Relaxed structures: BeZnTe2

One point defect at a time was put into BeZnTe2: Zn vacancy (site 1 of 2); Te vacancy (site 1 of 4); Te vacancy (site 3 of 4). The perfect cell has 32 atoms. Its lattice was held, and the atoms relaxed.

A neutral Zn vacancy (site 1 of 2) in BeZnTe2 (Cm), 32-atom cell, relaxed in r2SCAN:
31
Lattice="-6.8849 -6.2303 0.0038 -5.6646 2.0768 -7.1224 8.1051 -2.0768 -7.1299" pbc="T T T"
Te -3.904 -4.318 -12.801
Zn -1.33 -4.163 -12.389
Te -0.544 -2.08 -10.956
Be -4.966 -4.162 -10.613
Be 1.92 -2.089 -10.63
Te -4.32 -6.239 -9.377
Te 2.577 -4.156 -9.39
Te -4.314 -2.065 -9.388
Be -1.887 -6.286 -8.869
Be -8.836 -4.152 -8.899
Be -1.895 -2.077 -8.894
Te 5.647 -2.078 -7.657
Te -1.346 -4.164 -7.649
Te -8.245 -2.069 -7.638
Te -1.363 0.006 -7.636
Zn 1.245 -4.246 -7.094
Zn -5.658 -1.975 -7.09
Zn 1.223 -0.004 -7.11
Te -5.115 0.171 -5.676
Te -5.074 -4.12 -5.632
Te 1.837 -2.103 -5.641
Zn -2.468 -4.152 -5.261
Zn 4.465 -2.082 -5.332
Zn -2.552 0.007 -5.252
Te -1.761 -6.238 -3.827
Te -8.64 -4.149 -3.816
Te -1.755 -2.066 -3.826
Be 0.696 -2.035 -3.452
Be -6.195 -4.185 -3.445
Te -5.564 -6.224 -2.233
Be -3.104 -2.037 -1.742

A neutral Zn vacancy (site 1 of 2) in BeZnTe2 (Cm), 32-atom cell, relaxed in PBEsol:
31
Lattice="-6.8249 -6.1762 0.0035 -5.6156 2.0587 -7.0602 8.0343 -2.0587 -7.0672" pbc="T T T"
Te -3.892 -4.33 -12.714
Zn -1.335 -4.125 -12.285
Te -0.537 -2.063 -10.859
Be -4.921 -4.133 -10.522
Be 1.904 -2.068 -10.541
Te -4.276 -6.19 -9.298
Te 2.562 -4.114 -9.313
Te -4.276 -2.051 -9.315
Be -1.865 -6.235 -8.788
Be -8.764 -4.115 -8.818
Be -1.88 -2.06 -8.816
Te -1.335 -4.13 -7.588
Te -8.176 -2.05 -7.576
Te 5.646 -2.062 -7.587
Te -1.358 0.006 -7.573
Zn 1.24 -4.217 -7.03
Zn -5.605 -1.951 -7.026
Zn 1.212 -0.005 -7.046
Te -5.089 0.215 -5.65
Te -5.034 -4.081 -5.576
Te 1.821 -2.089 -5.585
Zn 4.43 -2.064 -5.295
Zn -2.445 -4.117 -5.215
Zn -2.542 0.012 -5.207
Te -1.745 -6.187 -3.785
Te -8.562 -4.108 -3.779
Te -1.738 -2.044 -3.789
Be -6.139 -4.146 -3.405
Be 0.691 -2.013 -3.415
Te -5.533 -6.167 -2.18
Be -3.072 -2.016 -1.724

A neutral Te vacancy (site 1 of 4) in BeZnTe2 (Cm), 32-atom cell, relaxed in r2SCAN:
31
Lattice="-6.8849 -6.2303 0.0038 -5.6646 2.0768 -7.1224 8.1051 -2.0768 -7.1299" pbc="T T T"
Zn -4.339 -6.224 -14.152
Te -3.581 -4.147 -12.774
Zn -0.79 -4.141 -12.76
Te -0.54 -2.119 -10.935
Be -4.837 -4.099 -10.602
Be 1.89 -2.008 -10.592
Te -4.277 -6.201 -9.377
Te 2.58 -4.149 -9.375
Te -4.424 -2.092 -9.253
Be -8.821 -4.624 -9.163
Be -1.863 -6.174 -8.908
Be -1.976 -2.138 -8.906
Te -1.318 -4.153 -7.616
Te 5.601 -1.992 -7.609
Te -1.327 -0.09 -7.619
Zn -5.607 -6.211 -7.093
Zn 1.274 -4.182 -7.061
Zn -6.685 -2.065 -6.732
Te -5.135 -4.082 -5.666
Te 1.826 -2.072 -5.608
Te -5.13 -0.071 -5.635
Zn -2.549 -4.14 -5.28
Zn 4.424 -2.119 -5.227
Zn -2.524 0.024 -5.239
Te -1.684 -6.208 -3.851
Te -8.61 -4.128 -3.831
Te -1.739 -2.091 -3.805
Be -6.171 -4.205 -3.49
Be 0.719 -2.149 -3.421
Te -5.492 -6.25 -2.236
Be -3.2 -1.616 -1.995

A neutral Te vacancy (site 1 of 4) in BeZnTe2 (Cm), 32-atom cell, relaxed in PBEsol:
31
Lattice="-6.8249 -6.1762 0.0035 -5.6156 2.0587 -7.0602 8.0343 -2.0587 -7.0672" pbc="T T T"
Zn -4.305 -6.156 -14.008
Zn -0.705 -4.102 -12.737
Te -3.521 -4.103 -12.637
Te -0.548 -2.127 -10.85
Be -4.81 -4.071 -10.504
Be 1.862 -2.008 -10.486
Te -4.249 -6.155 -9.296
Te 2.55 -4.117 -9.287
Te -4.436 -2.073 -9.131
Be -8.735 -4.546 -9.049
Be -1.852 -6.119 -8.847
Be -1.976 -2.125 -8.82
Te -1.315 -4.12 -7.555
Te -1.321 -0.104 -7.553
Te 5.55 -1.96 -7.541
Zn -5.56 -6.163 -7.019
Zn 1.257 -4.155 -6.987
Zn -6.529 -2.047 -6.848
Te -5.099 -4.034 -5.615
Te -5.101 -0.083 -5.583
Te 1.801 -2.06 -5.535
Zn -2.529 -4.104 -5.231
Zn 4.385 -2.1 -5.172
Zn -2.512 0.025 -5.189
Te -1.664 -6.152 -3.811
Te -8.536 -4.07 -3.822
Te -1.726 -2.07 -3.762
Be -6.125 -4.158 -3.449
Be 0.697 -2.113 -3.369
Te -5.45 -6.183 -2.207
Be -3.162 -1.643 -1.936

A neutral Te vacancy (site 3 of 4) in BeZnTe2 (Cm), 32-atom cell, relaxed in r2SCAN:
31
Lattice="-6.8849 -6.2303 0.0038 -5.6646 2.0768 -7.1224 8.1051 -2.0768 -7.1299" pbc="T T T"
Zn -4.468 -6.199 -14.2
Te -3.77 -4.18 -12.734
Zn -1.145 -4.974 -12.279
Te -0.577 -2.343 -11.031
Be 1.834 -2.117 -10.684
Be -5.016 -4.123 -10.646
Te -4.409 -6.243 -9.43
Te 2.565 -4.155 -9.407
Te -4.346 -2.057 -9.429
Be -1.909 -2.07 -8.97
Be -8.717 -4.147 -8.931
Be -2.244 -6.236 -8.466
Te -1.357 -4.154 -7.667
Te 5.503 -2.085 -7.66
Te -1.411 0.014 -7.656
Te -8.254 -2.088 -7.646
Zn 1.25 -4.225 -7.094
Zn -5.681 -2.001 -7.148
Zn 1.138 -0.031 -7.129
Te -5.063 -4.138 -5.704
Te 1.801 -2.095 -5.662
Te -5.02 0.032 -5.639
Zn -2.433 -4.017 -5.228
Zn 4.412 -2.217 -5.219
Zn -2.402 0.827 -5.153
Te -1.777 -6.231 -3.898
Te -1.799 -1.811 -3.901
Be 0.614 -2.057 -3.518
Be -5.717 -4.165 -3.443
Te -5.537 -6.237 -2.262
Be -3.09 -2.086 -1.819

A neutral Te vacancy (site 3 of 4) in BeZnTe2 (Cm), 32-atom cell, relaxed in PBEsol:
31
Lattice="-6.8249 -6.1762 0.0035 -5.6156 2.0587 -7.0602 8.0343 -2.0587 -7.0672" pbc="T T T"
Zn -4.424 -6.15 -14.076
Te -3.715 -4.147 -12.615
Zn -1.109 -4.92 -12.125
Te -0.572 -2.331 -10.936
Be -4.972 -4.089 -10.554
Be 1.821 -2.097 -10.588
Te -4.375 -6.19 -9.365
Te -4.306 -2.039 -9.354
Te 2.539 -4.115 -9.332
Be -8.652 -4.107 -8.85
Be -1.892 -2.049 -8.885
Be -2.203 -6.183 -8.441
Te -1.346 -4.115 -7.607
Te -8.197 -2.071 -7.564
Te 5.457 -2.072 -7.6
Te -1.414 0.019 -7.577
Zn -5.634 -1.978 -7.091
Zn 1.129 -0.03 -7.078
Zn 1.242 -4.19 -7.035
Te -5.024 -4.1 -5.666
Te 1.782 -2.074 -5.611
Te -4.953 0.031 -5.581
Zn -2.419 -3.983 -5.186
Zn 4.373 -2.195 -5.179
Zn -2.354 0.803 -5.062
Te -1.763 -6.175 -3.86
Te -1.786 -1.787 -3.866
Be 0.611 -2.039 -3.483
Be -5.73 -4.128 -3.431
Te -5.491 -6.185 -2.247
Be -3.07 -2.073 -1.799
